Computed properties of CdHgZn8Se6Te4 (C2)

CdHgZn8Se6Te4 was modelled from CdZn4Se3Te2 (Imm2; itself made from CdZn4Se5 by substitution) by replacing 50% of the Cd by Hg in an ordered pattern.

How was it computed?
We optimised the atoms and lattice with plane-wave HSE06 in VASP, keeping the symmetry. For comparison we relaxed it with r2SCAN (VASP).

Computing times, on virtual CPUs of a shared Intel Xeon server
Method | k-points | One run
HSE06 (VASP) | 2×2×2 | 7.8 min on 16 CPUs
r2SCAN (VASP) | 4×4×4 | 3.4 min on 16 CPUs
r2SCANh (VASP) | 2×2×2 | 6.2 min on 16 CPUs
One run is the wall time to compute the 20-atom cell from scratch, at fixed geometry with those k-points, plus any analysis of its bands, orbitals and charges, which differs between methods. Semilocal runs correct the energies, forces and stresses of HSE06 (VASP) for a coarse k-mesh, and a single run's time leaves them out.

Spin-orbit coupling is left out of the properties listed below, though the crystal holds Hg and Te. The HSE06 k-mesh is coarse, which can put its gap about 0.1 eV off.

What does the calculation predict?
Band gap (eV): HSE06 gives 1.47, r2SCAN gives 1.04
Formation energy (eV/atom): HSE06 gives −0.686, r2SCAN gives −0.650
Volume per atom (Å³): HSE06 gives 26.52, r2SCAN gives 26.20

In HSE06 the gap is direct in this ordered cell; the valence edge is mainly Te p and Se p; the conduction edge is mainly Zn s and Se s. PBEsol in the program GPAW disagrees on the band gap, giving 0.57 eV. Local-orbital WC in the program SIESTA disagrees on the band gap, giving 0.58 eV.

What is known of its stability?
At 0 K, the machine-learned potential SevenNet-0 finds no imaginary vibration in a supercell of 80 atoms.

Where are the atoms?
The crystal is monoclinic (C2). Its primitive cell in POSCAR format:
CdHgZn8Se6Te4
1.0
4.2194 4.2013 0
4.2182 -4.2001 0
-2.1097 -2.1007 -14.9633
Zn Se Hg Cd Te
8 6 1 1 4
Direct
0.6109 0.5 0.2218
0.1109 0 0.2219
0.7017 0 0.4035
0.2016 0.5 0.4032
0.7922 0.5 0.5844
0.2924 0 0.5847
0.8977 0 0.7953
0.3977 0.5 0.7953
0.4967 0.25 0.4938
0.9971 0.75 0.4938
0.6913 0.2484 0.8859
0.1945 0.7516 0.8859
0.9063 0.2498 0.3131
0.4069 0.7502 0.3131
0.4991 0 0.9981
0.9956 0.5 0.9912
0.0948 0.2503 0.6902
0.5954 0.7497 0.6902
0.3046 0.254 0.1173
0.8127 0.746 0.1173